Relaxed structures: CaNi2SiAs

In CaNi2SiAs, one As atom in 5 was replaced by P or Ga. All runs used one cell of 25 atoms, in which the atoms and the lattice relaxed.

CaNi2SiAs (I4mm), relaxed in PBEsol:
{"group": "I4mm", "cell": {"a": 3.971, "c": 9.704}, "sites": [["As", "2a", 0, 0, 0.6244], ["Ca", "2a", 0, 0, 0.0006], ["Ni", "4b", 0, 0.5, 0.2541], ["Si", "2a", 0, 0, 0.368]]}

CaNi2SiAs (I4mm), relaxed in r2SCAN+SOC:
{"group": "I4mm", "cell": {"a": 3.994, "c": 9.768}, "sites": [["As", "2a", 0, 0, 0.6246], ["Ca", "2a", 0, 0, 0.0006], ["Ni", "4b", 0, 0.5, 0.2546], ["Si", "2a", 0, 0, 0.3669]]}

CaNi2SiAs (I4mm), relaxed in HSE06:
{"group": "I4mm", "cell": {"a": 4.027, "c": 9.593}, "sites": [["As", "2a", 0, 0, 0.6265], ["Ca", "2a", 0, 0, 0.0009], ["Ni", "4b", 0, 0.5, 0.2541], ["Si", "2a", 0, 0, 0.3658]]}

P substituting for As in CaNi2SiAs (I4mm), 1 in 5, relaxed in r2SCAN:
{"group": "I4", "cell": {"a": 8.904, "c": 9.7}, "sites": [["As", "8c", 0.1019, 0.7002, 0.7251], ["Ca", "2a", 0, 0, 0.6017], ["Ca", "8c", 0.1001, 0.7, 0.1012], ["Ni", "4b", 0, 0.5, 0.3543], ["Ni", "8c", 0.0957, 0.1913, 0.3495], ["Ni", "8c", 0.0976, 0.199, 0.8567], ["P", "2a", 0, 0, 0.2251], ["Si", "2a", 0, 0, 0.9764], ["Si", "8c", 0.1, 0.7005, 0.4662]]}

P substituting for As in CaNi2SiAs (I4mm), 1 in 5, relaxed in PBEsol:
{"group": "I4", "cell": {"a": 8.855, "c": 9.632}, "sites": [["As", "8c", 0.1019, 0.7002, 0.7251], ["Ca", "2a", 0, 0, 0.6016], ["Ca", "8c", 0.1001, 0.7001, 0.1012], ["Ni", "4b", 0, 0.5, 0.3539], ["Ni", "8c", 0.0958, 0.1918, 0.349], ["Ni", "8c", 0.0975, 0.1988, 0.8562], ["P", "2a", 0, 0, 0.2252], ["Si", "2a", 0, 0, 0.9776], ["Si", "8c", 0.1001, 0.7006, 0.4671]]}

P substituting for As in CaNi2SiAs (I4mm), 1 in 5, relaxed in HSE06:
{"group": "I4", "cell": {"a": 8.983, "c": 9.523}, "sites": [["As", "8c", 0.1027, 0.6999, 0.7277], ["Ca", "2a", 0, 0, 0.6025], ["Ca", "8c", 0.1002, 0.7, 0.1012], ["Ni", "4b", 0, 0.5, 0.354], ["Ni", "8c", 0.0952, 0.1896, 0.3494], ["Ni", "8c", 0.0972, 0.2003, 0.8558], ["P", "2a", 0, 0, 0.2255], ["Si", "2a", 0, 0, 0.9744], ["Si", "8c", 0.0998, 0.7004, 0.465]]}

Ga substituting for As in CaNi2SiAs (I4mm), 1 in 5, relaxed in r2SCAN:
{"group": "I4", "cell": {"a": 8.949, "c": 9.785}, "sites": [["As", "8c", 0.0983, 0.701, 0.7228], ["Ca", "2a", 0, 0, 0.5958], ["Ca", "8c", 0.0992, 0.6996, 0.1009], ["Ga", "2a", 0, 0, 0.2398], ["Ni", "4b", 0, 0.5, 0.3528], ["Ni", "8c", 0.099, 0.1961, 0.8541], ["Ni", "8c", 0.1034, 0.2099, 0.3568], ["Si", "2a", 0, 0, 0.9727], ["Si", "8c", 0.1017, 0.7003, 0.4635]]}

Ga substituting for As in CaNi2SiAs (I4mm), 1 in 5, relaxed in PBEsol:
{"group": "I4", "cell": {"a": 8.904, "c": 9.708}, "sites": [["As", "8c", 0.0982, 0.701, 0.7227], ["Ca", "2a", 0, 0, 0.5958], ["Ca", "8c", 0.0992, 0.6997, 0.1009], ["Ga", "2a", 0, 0, 0.2384], ["Ni", "4b", 0, 0.5, 0.3524], ["Ni", "8c", 0.099, 0.1961, 0.8536], ["Ni", "8c", 0.1034, 0.2098, 0.3567], ["Si", "2a", 0, 0, 0.9737], ["Si", "8c", 0.1019, 0.7, 0.4645]]}

Ga substituting for As in CaNi2SiAs (I4mm), 1 in 5, relaxed in r2SCAN+SOC:
{"group": "I4", "cell": {"a": 8.949, "c": 9.786}, "sites": [["As", "8c", 0.0983, 0.701, 0.7229], ["Ca", "2a", 0, 0, 0.5959], ["Ca", "8c", 0.0991, 0.6996, 0.1009], ["Ga", "2a", 0, 0, 0.2399], ["Ni", "4b", 0, 0.5, 0.3529], ["Ni", "8c", 0.0991, 0.1962, 0.854], ["Ni", "8c", 0.1035, 0.2099, 0.3568], ["Si", "2a", 0, 0, 0.9724], ["Si", "8c", 0.1017, 0.7003, 0.4635]]}

Ga substituting for As in CaNi2SiAs (I4mm), 1 in 5, relaxed in HSE06:
{"group": "I4", "cell": {"a": 9.034, "c": 9.635}, "sites": [["As", "8c", 0.0938, 0.703, 0.7204], ["Ca", "2a", 0, 0, 0.595], ["Ca", "8c", 0.0974, 0.7012, 0.1023], ["Ga", "2a", 0, 0, 0.2631], ["Ni", "4b", 0, 0.5, 0.3498], ["Ni", "8c", 0.0992, 0.1918, 0.8537], ["Ni", "8c", 0.1092, 0.2228, 0.3584], ["Si", "2a", 0, 0, 0.9752], ["Si", "8c", 0.102, 0.7014, 0.4586]]}
